Relaxed structures: Zr3AlN

A uniaxial stress strained Zr3AlN along [001]. Positive strain is tensile. The atoms and the rest of the lattice relaxed, so that the only stress is the imposed one.

Zr3AlN (Cmcm), relaxed in r2SCAN+D3(BJ) (our DFT code):
{"group": "Cmcm", "cell": {"a": 3.36, "b": 11.478, "c": 8.951}, "sites": [["Al", "4c", 0, 0.2523, 0.25], ["N", "4a", 0, 0, 0], ["Zr", "4c", 0, 0.0455, 0.75], ["Zr", "8f", 0, 0.3729, 0.5426]]}

Zr3AlN (Cmcm), relaxed in HSEsol (our DFT code):
{"group": "Cmcm", "cell": {"a": 3.334, "b": 11.442, "c": 8.92}, "sites": [["Al", "4c", 0, 0.2522, 0.25], ["N", "4a", 0, 0, 0], ["Zr", "4c", 0, 0.0444, 0.75], ["Zr", "8f", 0, 0.3741, 0.5416]]}

Zr3AlN (Cmcm), -1.5% uniaxial strain along [001], relaxed in r2SCAN (our DFT code):
{"group": "Cmcm", "cell": {"a": 3.383, "b": 11.605, "c": 8.853}, "sites": [["Al", "4c", 0, 0.2535, 0.25], ["N", "4a", 0, 0, 0], ["Zr", "4c", 0, 0.0472, 0.75], ["Zr", "8f", 0, 0.3738, 0.5445]]}

Zr3AlN (Cmcm), -1.5% uniaxial strain along [001], relaxed in PBEsol (VASP):
{"group": "Cmcm", "cell": {"a": 3.348, "b": 11.521, "c": 8.802}, "sites": [["Al", "4c", 0, 0.2536, 0.25], ["N", "4a", 0, 0, 0], ["Zr", "4c", 0, 0.046, 0.75], ["Zr", "8f", 0, 0.374, 0.5441]]}

Zr3AlN (Cmcm), -1.5% uniaxial strain along [001], relaxed in r2SCAN+D3(BJ) (our DFT code):
{"group": "Cmcm", "cell": {"a": 3.371, "b": 11.534, "c": 8.816}, "sites": [["Al", "4c", 0, 0.2532, 0.25], ["N", "4a", 0, 0, 0], ["Zr", "4c", 0, 0.0473, 0.75], ["Zr", "8f", 0, 0.3733, 0.5445]]}

Zr3AlN (Cmcm), -1.5% uniaxial strain along [001], relaxed in HSEsol (our DFT code):
{"group": "Cmcm", "cell": {"a": 3.345, "b": 11.5, "c": 8.787}, "sites": [["Al", "4c", 0, 0.2531, 0.25], ["N", "4a", 0, 0, 0], ["Zr", "4c", 0, 0.0464, 0.75], ["Zr", "8f", 0, 0.3745, 0.5436]]}

Zr3AlN (Cmcm), -1.5% uniaxial strain along [001], relaxed in HSE06 (our DFT code):
{"group": "Cmcm", "cell": {"a": 3.365, "b": 11.574, "c": 8.834}, "sites": [["Al", "4c", 0, 0.2533, 0.25], ["N", "4a", 0, 0, 0], ["Zr", "4c", 0, 0.0465, 0.75], ["Zr", "8f", 0, 0.3745, 0.5438]]}

Zr3AlN (Cmcm), +1.5% uniaxial strain along [001], relaxed in r2SCAN (our DFT code):
{"group": "Cmcm", "cell": {"a": 3.361, "b": 11.495, "c": 9.123}, "sites": [["Al", "4c", 0, 0.2517, 0.25], ["N", "4a", 0, 0, 0], ["Zr", "4c", 0, 0.0436, 0.75], ["Zr", "8f", 0, 0.373, 0.5408]]}

Zr3AlN (Cmcm), +1.5% uniaxial strain along [001], relaxed in PBEsol (VASP):
{"group": "Cmcm", "cell": {"a": 3.329, "b": 11.401, "c": 9.071}, "sites": [["Al", "4c", 0, 0.2517, 0.25], ["N", "4a", 0, 0, 0], ["Zr", "4c", 0, 0.0421, 0.75], ["Zr", "8f", 0, 0.3731, 0.5402]]}

Zr3AlN (Cmcm), +1.5% uniaxial strain along [001], relaxed in r2SCAN+D3(BJ) (our DFT code):
{"group": "Cmcm", "cell": {"a": 3.349, "b": 11.431, "c": 9.085}, "sites": [["Al", "4c", 0, 0.2515, 0.25], ["N", "4a", 0, 0, 0], ["Zr", "4c", 0, 0.0438, 0.75], ["Zr", "8f", 0, 0.3726, 0.5409]]}

Zr3AlN (Cmcm), +1.5% uniaxial strain along [001], relaxed in HSEsol (our DFT code):
{"group": "Cmcm", "cell": {"a": 3.324, "b": 11.39, "c": 9.055}, "sites": [["Al", "4c", 0, 0.2513, 0.25], ["N", "4a", 0, 0, 0], ["Zr", "4c", 0, 0.0427, 0.75], ["Zr", "8f", 0, 0.3736, 0.5397]]}

Zr3AlN (Cmcm), +1.5% uniaxial strain along [001], relaxed in HSE06 (our DFT code):
{"group": "Cmcm", "cell": {"a": 3.344, "b": 11.466, "c": 9.103}, "sites": [["Al", "4c", 0, 0.2515, 0.25], ["N", "4a", 0, 0, 0], ["Zr", "4c", 0, 0.043, 0.75], ["Zr", "8f", 0, 0.3737, 0.5399]]}

Zr3AlN (Cmcm), +3% uniaxial strain along [001], relaxed in r2SCAN (our DFT code):
{"group": "Cmcm", "cell": {"a": 3.349, "b": 11.451, "c": 9.257}, "sites": [["Al", "4c", 0, 0.2508, 0.25], ["N", "4a", 0, 0, 0], ["Zr", "4c", 0, 0.042, 0.75], ["Zr", "8f", 0, 0.3727, 0.539]]}

Zr3AlN (Cmcm), +3% uniaxial strain along [001], relaxed in PBEsol (VASP):
{"group": "Cmcm", "cell": {"a": 3.318, "b": 11.358, "c": 9.205}, "sites": [["Al", "4c", 0, 0.2508, 0.25], ["N", "4a", 0, 0, 0], ["Zr", "4c", 0, 0.0405, 0.75], ["Zr", "8f", 0, 0.3727, 0.5383]]}

Zr3AlN (Cmcm), +3% uniaxial strain along [001], relaxed in r2SCAN+D3(BJ) (our DFT code):
{"group": "Cmcm", "cell": {"a": 3.337, "b": 11.391, "c": 9.219}, "sites": [["Al", "4c", 0, 0.2507, 0.25], ["N", "4a", 0, 0, 0], ["Zr", "4c", 0, 0.0423, 0.75], ["Zr", "8f", 0, 0.3723, 0.5392]]}

Zr3AlN (Cmcm), +3% uniaxial strain along [001], relaxed in HSEsol (our DFT code):
{"group": "Cmcm", "cell": {"a": 3.312, "b": 11.35, "c": 9.188}, "sites": [["Al", "4c", 0, 0.2505, 0.25], ["N", "4a", 0, 0, 0], ["Zr", "4c", 0, 0.0412, 0.75], ["Zr", "8f", 0, 0.3733, 0.5378]]}

Zr3AlN (Cmcm), +3% uniaxial strain along [001], relaxed in HSE06 (our DFT code):
{"group": "Cmcm", "cell": {"a": 3.332, "b": 11.425, "c": 9.238}, "sites": [["Al", "4c", 0, 0.2506, 0.25], ["N", "4a", 0, 0, 0], ["Zr", "4c", 0, 0.0415, 0.75], ["Zr", "8f", 0, 0.3734, 0.538]]}

Zr3AlN (Cmcm), +3% uniaxial strain along [001], other dimensions held, relaxed in r2SCAN (our DFT code):
{"group": "Cmcm", "cell": {"a": 3.372, "b": 11.547, "c": 9.257}, "sites": [["Al", "4c", 0, 0.2513, 0.25], ["N", "4a", 0, 0, 0], ["Zr", "4c", 0, 0.0423, 0.75], ["Zr", "8f", 0, 0.3735, 0.5394]]}

Zr3AlN (Cmcm), +3% uniaxial strain along [001], other dimensions held, relaxed in PBEsol (VASP):
{"group": "Cmcm", "cell": {"a": 3.34, "b": 11.455, "c": 9.205}, "sites": [["Al", "4c", 0, 0.2512, 0.25], ["N", "4a", 0, 0, 0], ["Zr", "4c", 0, 0.0408, 0.75], ["Zr", "8f", 0, 0.3735, 0.5386]]}

Zr3AlN (Cmcm), +3% uniaxial strain along [001], other dimensions held, relaxed in r2SCAN+D3(BJ) (our DFT code):
{"group": "Cmcm", "cell": {"a": 3.359, "b": 11.481, "c": 9.219}, "sites": [["Al", "4c", 0, 0.251, 0.25], ["N", "4a", 0, 0, 0], ["Zr", "4c", 0, 0.0426, 0.75], ["Zr", "8f", 0, 0.3729, 0.5395]]}

Zr3AlN (Cmcm), +3% uniaxial strain along [001], other dimensions held, relaxed in HSEsol (our DFT code):
{"group": "Cmcm", "cell": {"a": 3.336, "b": 11.438, "c": 9.188}, "sites": [["Al", "4c", 0, 0.2509, 0.25], ["N", "4a", 0, 0, 0], ["Zr", "4c", 0, 0.0415, 0.75], ["Zr", "8f", 0, 0.374, 0.5383]]}

Zr3AlN (Cmcm), +3% uniaxial strain along [001], other dimensions held, relaxed in HSE06 (our DFT code):
{"group": "Cmcm", "cell": {"a": 3.356, "b": 11.513, "c": 9.238}, "sites": [["Al", "4c", 0, 0.251, 0.25], ["N", "4a", 0, 0, 0], ["Zr", "4c", 0, 0.0418, 0.75], ["Zr", "8f", 0, 0.3741, 0.5385]]}
